Relaxed structures: Zr4Co7Ge6

In Zr4Co7Ge6, one Zr atom in 8 was replaced by Ti, Hf or Ta. All runs used one cell of 34 atoms, in which the atoms and the lattice relaxed.

Ti substituting for Zr in Zr4Co7Ge6 (Im-3m), 1 in 8, relaxed in PBE:
{"group": "R-3m", "cell": {"a": 11.094, "c": 13.64}, "sites": [["Co", "6c", 0, 0, 0.2476], ["Co", "18f", 0, 0.2515, 0], ["Co", "18g", 0, 0.246, 0.5], ["Ge", "18h", 0.1039, 0.2078, 0.643], ["Ge", "18h", 0.1071, 0.2142, 0.1431], ["Ti", "3b", 0, 0, 0.5], ["Zr", "3a", 0, 0, 0], ["Zr", "9d", 0, 0.5, 0.5], ["Zr", "9e", 0, 0.5, 0]]}

Hf substituting for Zr in Zr4Co7Ge6 (Im-3m), 1 in 8, relaxed in PBE:
{"group": "R-3m", "cell": {"a": 11.136, "c": 13.652}, "sites": [["Co", "6c", 0, 0, 0.2497], ["Co", "18f", 0, 0.2504, 0], ["Co", "18g", 0, 0.249, 0.5], ["Ge", "18h", 0.106, 0.2119, 0.6439], ["Ge", "18h", 0.1065, 0.2129, 0.1436], ["Hf", "3b", 0, 0, 0.5], ["Zr", "3a", 0, 0, 0], ["Zr", "9d", 0, 0.5, 0.5], ["Zr", "9e", 0, 0.5, 0]]}

Ta substituting for Zr in Zr4Co7Ge6 (Im-3m), 1 in 8, relaxed in PBE:
{"group": "R-3m", "cell": {"a": 11.103, "c": 13.65}, "sites": [["Co", "6c", 0, 0, 0.2489], ["Co", "18f", 0, 0.2512, 0], ["Co", "18g", 0, 0.2454, 0.5], ["Ge", "18h", 0.1046, 0.2092, 0.644], ["Ge", "18h", 0.1071, 0.2142, 0.1432], ["Ta", "3b", 0, 0, 0.5], ["Zr", "3a", 0, 0, 0], ["Zr", "9d", 0, 0.5, 0.5], ["Zr", "9e", 0, 0.5, 0]]}
